Relaxed structures: Cu2HgSiSe4

In Cu2HgSiSe4, one Si atom in 4 was replaced by Al or Ga. All runs used one cell of 32 atoms, in which the atoms and the lattice relaxed.

Cu2HgSiSe4 (I-4), relaxed in PBE (GPAW):
{"group": "I-4", "cell": {"a": 5.73, "c": 11.468}, "sites": [["Cu", "2a", 0, 0, 0], ["Cu", "2c", 0, 0.5, 0.25], ["Hg", "2d", 0, 0.5, 0.75], ["Se", "8g", 0.2199, 0.7398, 0.3864], ["Si", "2b", 0, 0, 0.5]]}

Al substituting for Si in Cu2HgSiSe4 (I-4), 1 in 4, relaxed in PBE (GPAW):
{"group": "I-4", "cell": {"a": 8.092, "c": 23.076}, "sites": [["Al", "2b", 0, 0, 0.5], ["Cu", "4e", 0, 0, 0.2526], ["Cu", "4f", 0, 0.5, 0.5011], ["Cu", "8g", 0.2453, 0.2482, 0.8738], ["Hg", "8g", 0.2437, 0.252, 0.6233], ["Se", "8g", 0.0172, 0.2566, 0.8053], ["Se", "8g", 0.0197, 0.2617, 0.308], ["Se", "8g", 0.0198, 0.7593, 0.0571], ["Se", "8g", 0.0246, 0.7515, 0.5585], ["Si", "2a", 0, 0, 0], ["Si", "2c", 0, 0.5, 0.25], ["Si", "2d", 0, 0.5, 0.75]]}
